Relaxed structures: MgZn7S5Se3

One point defect at a time was put into MgZn7S5Se3: Zn vacancy (site 3 of 7); Se vacancy (site 2 of 3); S-on-Se antisite (site 3 of 3). The perfect cell has 48 atoms. Its lattice was held, and the atoms relaxed.

A neutral Zn vacancy (site 3 of 7) in MgZn7S5Se3 (P3m1), 48-atom cell, relaxed in r2SCAN:
{"group": "P31m", "cell": {"a": 6.756, "c": 25.632}, "sites": [["Mg", "3c", 0, 0.683, 0.9969], ["S", "1a", 0, 0, 0.2794], ["S", "2b", "1/3", "2/3", 0.2807], ["S", "3c", 0, 0.3335, 0.7804], ["S", "3c", 0, 0.3335, 0.5303], ["S", "3c", 0, 0.3428, 0.1599], ["S", "3c", 0, 0.6672, 0.9007], ["Se", "1a", 0, 0, 0.047], ["Se", "1a", 0, 0, 0.6561], ["Se", "2b", "1/3", "2/3", 0.0365], ["Se", "2b", "1/3", "2/3", 0.656], ["Se", "3c", 0, 0.6675, 0.4061], ["Zn", "1a", 0, 0, 0.3691], ["Zn", "1a", 0, 0, 0.7524], ["Zn", "2b", "1/3", "2/3", 0.1333], ["Zn", "2b", "1/3", "2/3", 0.3703], ["Zn", "2b", "1/3", "2/3", 0.7523], ["Zn", "3c", 0, 0.3333, 0.6211], ["Zn", "3c", 0, 0.3334, 0.8719], ["Zn", "3c", 0, 0.3349, 0.2489], ["Zn", "3c", 0, 0.667, 0.5016]]}

A neutral Zn vacancy (site 3 of 7) in MgZn7S5Se3 (P3m1), 48-atom cell, relaxed in PBEsol:
{"group": "P31m", "cell": {"a": 6.713, "c": 25.517}, "sites": [["Mg", "3c", 0, 0.6863, 0.9971], ["S", "1a", 0, 0, 0.2793], ["S", "2b", "1/3", "2/3", 0.2801], ["S", "3c", 0, 0.3334, 0.5301], ["S", "3c", 0, 0.3336, 0.7804], ["S", "3c", 0, 0.338, 0.1594], ["S", "3c", 0, 0.6675, 0.9006], ["Se", "1a", 0, 0, 0.0509], ["Se", "1a", 0, 0, 0.6561], ["Se", "2b", "1/3", "2/3", 0.0375], ["Se", "2b", "1/3", "2/3", 0.656], ["Se", "3c", 0, 0.6673, 0.4059], ["Zn", "1a", 0, 0, 0.3689], ["Zn", "1a", 0, 0, 0.7524], ["Zn", "2b", "1/3", "2/3", 0.1344], ["Zn", "2b", "1/3", "2/3", 0.3697], ["Zn", "2b", "1/3", "2/3", 0.7522], ["Zn", "3c", 0, 0.3332, 0.6207], ["Zn", "3c", 0, 0.3334, 0.8719], ["Zn", "3c", 0, 0.3344, 0.2485], ["Zn", "3c", 0, 0.6669, 0.5014]]}

A neutral Zn vacancy (site 3 of 7) in MgZn7S5Se3 (P3m1), 48-atom cell, relaxed in r2SCAN+rVV10:
{"group": "P31m", "cell": {"a": 6.727, "c": 25.539}, "sites": [["Mg", "3c", 0, 0.6845, 0.9971], ["S", "1a", 0, 0, 0.2794], ["S", "2b", "1/3", "2/3", 0.2803], ["S", "3c", 0, 0.3334, 0.5302], ["S", "3c", 0, 0.3336, 0.7805], ["S", "3c", 0, 0.3389, 0.1594], ["S", "3c", 0, 0.6674, 0.9009], ["Se", "1a", 0, 0, 0.0488], ["Se", "1a", 0, 0, 0.6562], ["Se", "2b", "1/3", "2/3", 0.0366], ["Se", "2b", "1/3", "2/3", 0.6561], ["Se", "3c", 0, 0.6672, 0.406], ["Zn", "1a", 0, 0, 0.3692], ["Zn", "1a", 0, 0, 0.7525], ["Zn", "2b", "1/3", "2/3", 0.1335], ["Zn", "2b", "1/3", "2/3", 0.37], ["Zn", "2b", "1/3", "2/3", 0.7523], ["Zn", "3c", 0, 0.3333, 0.621], ["Zn", "3c", 0, 0.3335, 0.872], ["Zn", "3c", 0, 0.3342, 0.2486], ["Zn", "3c", 0, 0.6669, 0.5016]]}

A neutral Se vacancy (site 2 of 3) in MgZn7S5Se3 (P3m1), 48-atom cell, relaxed in r2SCAN:
{"group": "P31m", "cell": {"a": 6.756, "c": 25.632}, "sites": [["Mg", "3c", 0, 0.7123, 0.0036], ["S", "1a", 0, 0, 0.2784], ["S", "2b", "1/3", "2/3", 0.2764], ["S", "3c", 0, 0.3258, 0.155], ["S", "3c", 0, 0.3329, 0.5305], ["S", "3c", 0, 0.3344, 0.7843], ["S", "3c", 0, 0.6706, 0.9066], ["Se", "1a", 0, 0, 0.6582], ["Se", "2b", "1/3", "2/3", 0.0342], ["Se", "2b", "1/3", "2/3", 0.6578], ["Se", "3c", 0, 0.6656, 0.4044], ["Zn", "1a", 0, 0, 0.1155], ["Zn", "1a", 0, 0, 0.3698], ["Zn", "1a", 0, 0, 0.7552], ["Zn", "2b", "1/3", "2/3", 0.1295], ["Zn", "2b", "1/3", "2/3", 0.3682], ["Zn", "2b", "1/3", "2/3", 0.7545], ["Zn", "3c", 0, 0.3293, 0.2472], ["Zn", "3c", 0, 0.3329, 0.6222], ["Zn", "3c", 0, 0.3342, 0.8762], ["Zn", "3c", 0, 0.6661, 0.5011]]}

A neutral Se vacancy (site 2 of 3) in MgZn7S5Se3 (P3m1), 48-atom cell, relaxed in PBEsol:
{"group": "P31m", "cell": {"a": 6.713, "c": 25.517}, "sites": [["Mg", "3c", 0, 0.7172, 0.0034], ["S", "1a", 0, 0, 0.2784], ["S", "2b", "1/3", "2/3", 0.2764], ["S", "3c", 0, 0.3267, 0.1552], ["S", "3c", 0, 0.3329, 0.5304], ["S", "3c", 0, 0.3343, 0.7841], ["S", "3c", 0, 0.6701, 0.9061], ["Se", "1a", 0, 0, 0.6582], ["Se", "2b", "1/3", "2/3", 0.0341], ["Se", "2b", "1/3", "2/3", 0.6577], ["Se", "3c", 0, 0.6655, 0.4045], ["Zn", "1a", 0, 0, 0.1182], ["Zn", "1a", 0, 0, 0.3698], ["Zn", "1a", 0, 0, 0.7552], ["Zn", "2b", "1/3", "2/3", 0.1291], ["Zn", "2b", "1/3", "2/3", 0.3682], ["Zn", "2b", "1/3", "2/3", 0.7545], ["Zn", "3c", 0, 0.3296, 0.2474], ["Zn", "3c", 0, 0.3329, 0.622], ["Zn", "3c", 0, 0.3339, 0.876], ["Zn", "3c", 0, 0.6661, 0.5012]]}

A neutral Se vacancy (site 2 of 3) in MgZn7S5Se3 (P3m1), 48-atom cell, relaxed in r2SCAN+rVV10:
{"group": "P31m", "cell": {"a": 6.727, "c": 25.539}, "sites": [["Mg", "3c", 0, 0.7134, 0.0039], ["S", "1a", 0, 0, 0.2784], ["S", "2b", "1/3", "2/3", 0.2761], ["S", "3c", 0, 0.3248, 0.1548], ["S", "3c", 0, 0.3329, 0.5305], ["S", "3c", 0, 0.3344, 0.7844], ["S", "3c", 0, 0.6707, 0.9068], ["Se", "1a", 0, 0, 0.6584], ["Se", "2b", "1/3", "2/3", 0.0342], ["Se", "2b", "1/3", "2/3", 0.6579], ["Se", "3c", 0, 0.6653, 0.4044], ["Zn", "1a", 0, 0, 0.1142], ["Zn", "1a", 0, 0, 0.3699], ["Zn", "1a", 0, 0, 0.7554], ["Zn", "2b", "1/3", "2/3", 0.1297], ["Zn", "2b", "1/3", "2/3", 0.368], ["Zn", "2b", "1/3", "2/3", 0.7546], ["Zn", "3c", 0, 0.3289, 0.247], ["Zn", "3c", 0, 0.3328, 0.6222], ["Zn", "3c", 0, 0.3345, 0.8764], ["Zn", "3c", 0, 0.666, 0.501]]}

A neutral S-on-Se antisite (site 3 of 3) in MgZn7S5Se3 (P3m1), 48-atom cell, relaxed in r2SCAN:
{"group": "P31m", "cell": {"a": 6.756, "c": 25.632}, "sites": [["Mg", "3c", 0, 0.6665, 0.9955], ["S", "1a", 0, 0, 0.2815], ["S", "1a", 0, 0, 0.6557], ["S", "2b", "1/3", "2/3", 0.2813], ["S", "3c", 0, 0.3315, 0.7789], ["S", "3c", 0, 0.3318, 0.5317], ["S", "3c", 0, 0.3332, 0.1608], ["S", "3c", 0, 0.6659, 0.8995], ["Se", "1a", 0, 0, 0.0364], ["Se", "2b", "1/3", "2/3", 0.0365], ["Se", "2b", "1/3", "2/3", 0.6554], ["Se", "3c", 0, 0.6663, 0.4072], ["Zn", "1a", 0, 0, 0.1321], ["Zn", "1a", 0, 0, 0.3725], ["Zn", "1a", 0, 0, 0.7481], ["Zn", "2b", "1/3", "2/3", 0.1322], ["Zn", "2b", "1/3", "2/3", 0.3722], ["Zn", "2b", "1/3", "2/3", 0.751], ["Zn", "3c", 0, 0.3221, 0.6228], ["Zn", "3c", 0, 0.3321, 0.8701], ["Zn", "3c", 0, 0.3332, 0.2523], ["Zn", "3c", 0, 0.666, 0.503]]}

A neutral S-on-Se antisite (site 3 of 3) in MgZn7S5Se3 (P3m1), 48-atom cell, relaxed in PBEsol:
{"group": "P31m", "cell": {"a": 6.713, "c": 25.517}, "sites": [["Mg", "3c", 0, 0.6664, 0.9951], ["S", "1a", 0, 0, 0.2817], ["S", "1a", 0, 0, 0.6556], ["S", "2b", "1/3", "2/3", 0.2815], ["S", "3c", 0, 0.3315, 0.7785], ["S", "3c", 0, 0.3318, 0.5316], ["S", "3c", 0, 0.3332, 0.1612], ["S", "3c", 0, 0.6659, 0.8987], ["Se", "1a", 0, 0, 0.0372], ["Se", "2b", "1/3", "2/3", 0.0374], ["Se", "2b", "1/3", "2/3", 0.6553], ["Se", "3c", 0, 0.6662, 0.4074], ["Zn", "1a", 0, 0, 0.1327], ["Zn", "1a", 0, 0, 0.3726], ["Zn", "1a", 0, 0, 0.7478], ["Zn", "2b", "1/3", "2/3", 0.1328], ["Zn", "2b", "1/3", "2/3", 0.3722], ["Zn", "2b", "1/3", "2/3", 0.7508], ["Zn", "3c", 0, 0.3218, 0.6226], ["Zn", "3c", 0, 0.3321, 0.8696], ["Zn", "3c", 0, 0.3331, 0.2526], ["Zn", "3c", 0, 0.6659, 0.5031]]}

A neutral S-on-Se antisite (site 3 of 3) in MgZn7S5Se3 (P3m1), 48-atom cell, relaxed in r2SCAN+rVV10:
{"group": "P31m", "cell": {"a": 6.727, "c": 25.539}, "sites": [["Mg", "3c", 0, 0.6664, 0.9953], ["S", "1a", 0, 0, 0.2816], ["S", "1a", 0, 0, 0.6557], ["S", "2b", "1/3", "2/3", 0.2814], ["S", "3c", 0, 0.3315, 0.7788], ["S", "3c", 0, 0.3318, 0.5316], ["S", "3c", 0, 0.3332, 0.1609], ["S", "3c", 0, 0.6659, 0.8994], ["Se", "1a", 0, 0, 0.0366], ["Se", "2b", "1/3", "2/3", 0.0367], ["Se", "2b", "1/3", "2/3", 0.6554], ["Se", "3c", 0, 0.6662, 0.4073], ["Zn", "1a", 0, 0, 0.1322], ["Zn", "1a", 0, 0, 0.3726], ["Zn", "1a", 0, 0, 0.748], ["Zn", "2b", "1/3", "2/3", 0.1324], ["Zn", "2b", "1/3", "2/3", 0.3722], ["Zn", "2b", "1/3", "2/3", 0.751], ["Zn", "3c", 0, 0.322, 0.6227], ["Zn", "3c", 0, 0.3321, 0.8699], ["Zn", "3c", 0, 0.3331, 0.2524], ["Zn", "3c", 0, 0.6659, 0.503]]}
